Relaxed structures: MgYPdAu

In MgYPdAu, every Au atom was replaced by Cu, Rh or Ag. Each began in the structure of MgYPdAu, and the atoms and the lattice relaxed within its symmetry.

MgYPdAu (F-43m), relaxed in LDA (Quantum ESPRESSO):
{"group": "F-43m", "cell": {"a": 6.676}, "sites": [["Au", "4d", 0.25, 0.25, 0.75], ["Mg", "4b", 0, 0, 0.5], ["Pd", "4c", 0.25, 0.25, 0.25], ["Y", "4a", 0, 0, 0]]}

MgYPdAu (F-43m), relaxed in LAK (VASP):
{"group": "F-43m", "cell": {"a": 6.922}, "sites": [["Au", "4d", 0.25, 0.25, 0.75], ["Mg", "4b", 0, 0, 0.5], ["Pd", "4c", 0.25, 0.25, 0.25], ["Y", "4a", 0, 0, 0]]}

MgYPdAu (F-43m), relaxed in OFR2 (VASP):
{"group": "F-43m", "cell": {"a": 6.754}, "sites": [["Au", "4d", 0.25, 0.25, 0.75], ["Mg", "4b", 0, 0, 0.5], ["Pd", "4c", 0.25, 0.25, 0.25], ["Y", "4a", 0, 0, 0]]}

MgYPdAu (F-43m), relaxed in HSE06 (VASP):
{"group": "F-43m", "cell": {"a": 6.827}, "sites": [["Au", "4d", 0.25, 0.25, 0.75], ["Mg", "4b", 0, 0, 0.5], ["Pd", "4c", 0.25, 0.25, 0.25], ["Y", "4a", 0, 0, 0]]}

MgYPdCu (F-43m), relaxed in PBEsol (VASP):
{"group": "F-43m", "cell": {"a": 6.626}, "sites": [["Cu", "4d", 0.25, 0.25, 0.75], ["Mg", "4b", 0, 0, 0.5], ["Pd", "4c", 0.25, 0.25, 0.25], ["Y", "4a", 0, 0, 0]]}

MgYPdCu (F-43m), relaxed in LDA (Quantum ESPRESSO):
{"group": "F-43m", "cell": {"a": 6.538}, "sites": [["Cu", "4d", 0.25, 0.25, 0.75], ["Mg", "4b", 0, 0, 0.5], ["Pd", "4c", 0.25, 0.25, 0.25], ["Y", "4a", 0, 0, 0]]}

MgYPdCu (F-43m), relaxed in OFR2 (VASP):
{"group": "F-43m", "cell": {"a": 6.629}, "sites": [["Cu", "4d", 0.25, 0.25, 0.75], ["Mg", "4b", 0, 0, 0.5], ["Pd", "4c", 0.25, 0.25, 0.25], ["Y", "4a", 0, 0, 0]]}

MgYPdRh (F-43m), relaxed in PBEsol (VASP):
{"group": "F-43m", "cell": {"a": 6.566}, "sites": [["Mg", "4b", 0, 0, 0.5], ["Pd", "4c", 0.25, 0.25, 0.25], ["Rh", "4d", 0.25, 0.25, 0.75], ["Y", "4a", 0, 0, 0]]}

MgYPdRh (F-43m), relaxed in LDA (Quantum ESPRESSO):
{"group": "F-43m", "cell": {"a": 6.494}, "sites": [["Mg", "4b", 0, 0, 0.5], ["Pd", "4c", 0.25, 0.25, 0.25], ["Rh", "4d", 0.25, 0.25, 0.75], ["Y", "4a", 0, 0, 0]]}

MgYPdRh (F-43m), relaxed in OFR2 (VASP):
{"group": "F-43m", "cell": {"a": 6.575}, "sites": [["Mg", "4b", 0, 0, 0.5], ["Pd", "4c", 0.25, 0.25, 0.25], ["Rh", "4d", 0.25, 0.25, 0.75], ["Y", "4a", 0, 0, 0]]}

MgYPdAg (F-43m), relaxed in LDA (Quantum ESPRESSO):
{"group": "F-43m", "cell": {"a": 6.694}, "sites": [["Ag", "4d", 0.25, 0.25, 0.75], ["Mg", "4b", 0, 0, 0.5], ["Pd", "4c", 0.25, 0.25, 0.25], ["Y", "4a", 0, 0, 0]]}

MgYPdAg (F-43m), relaxed in LAK (VASP):
{"group": "F-43m", "cell": {"a": 6.976}, "sites": [["Ag", "4d", 0.25, 0.25, 0.75], ["Mg", "4b", 0, 0, 0.5], ["Pd", "4c", 0.25, 0.25, 0.25], ["Y", "4a", 0, 0, 0]]}

MgYPdAg (F-43m), relaxed in OFR2 (VASP):
{"group": "F-43m", "cell": {"a": 6.784}, "sites": [["Ag", "4d", 0.25, 0.25, 0.75], ["Mg", "4b", 0, 0, 0.5], ["Pd", "4c", 0.25, 0.25, 0.25], ["Y", "4a", 0, 0, 0]]}

MgYPdAg (F-43m), relaxed in HSE06 (VASP):
{"group": "F-43m", "cell": {"a": 6.87}, "sites": [["Ag", "4d", 0.25, 0.25, 0.75], ["Mg", "4b", 0, 0, 0.5], ["Pd", "4c", 0.25, 0.25, 0.25], ["Y", "4a", 0, 0, 0]]}

MgYPdRh (F-43m), held on the lattice of MgYPdAu, relaxed in r2SCAN (VASP):
{"group": "F-43m", "cell": {"a": 6.807}, "sites": [["Mg", "4b", 0, 0, 0.5], ["Pd", "4c", 0.25, 0.25, 0.25], ["Rh", "4d", 0.25, 0.25, 0.75], ["Y", "4a", 0, 0, 0]]}

MgYPdRh (F-43m), held on the lattice of MgYPdAu, relaxed in PBEsol (VASP):
{"group": "F-43m", "cell": {"a": 6.749}, "sites": [["Mg", "4b", 0, 0, 0.5], ["Pd", "4c", 0.25, 0.25, 0.25], ["Rh", "4d", 0.25, 0.25, 0.75], ["Y", "4a", 0, 0, 0]]}

MgYPdRh (F-43m), held on the lattice of MgYPdAu, relaxed in LDA (Quantum ESPRESSO):
{"group": "F-43m", "cell": {"a": 6.677}, "sites": [["Mg", "4b", 0, 0, 0.5], ["Pd", "4c", 0.25, 0.25, 0.25], ["Rh", "4d", 0.25, 0.25, 0.75], ["Y", "4a", 0, 0, 0]]}

MgYPdRh (F-43m), held on the lattice of MgYPdAu, relaxed in OFR2 (VASP):
{"group": "F-43m", "cell": {"a": 6.755}, "sites": [["Mg", "4b", 0, 0, 0.5], ["Pd", "4c", 0.25, 0.25, 0.25], ["Rh", "4d", 0.25, 0.25, 0.75], ["Y", "4a", 0, 0, 0]]}
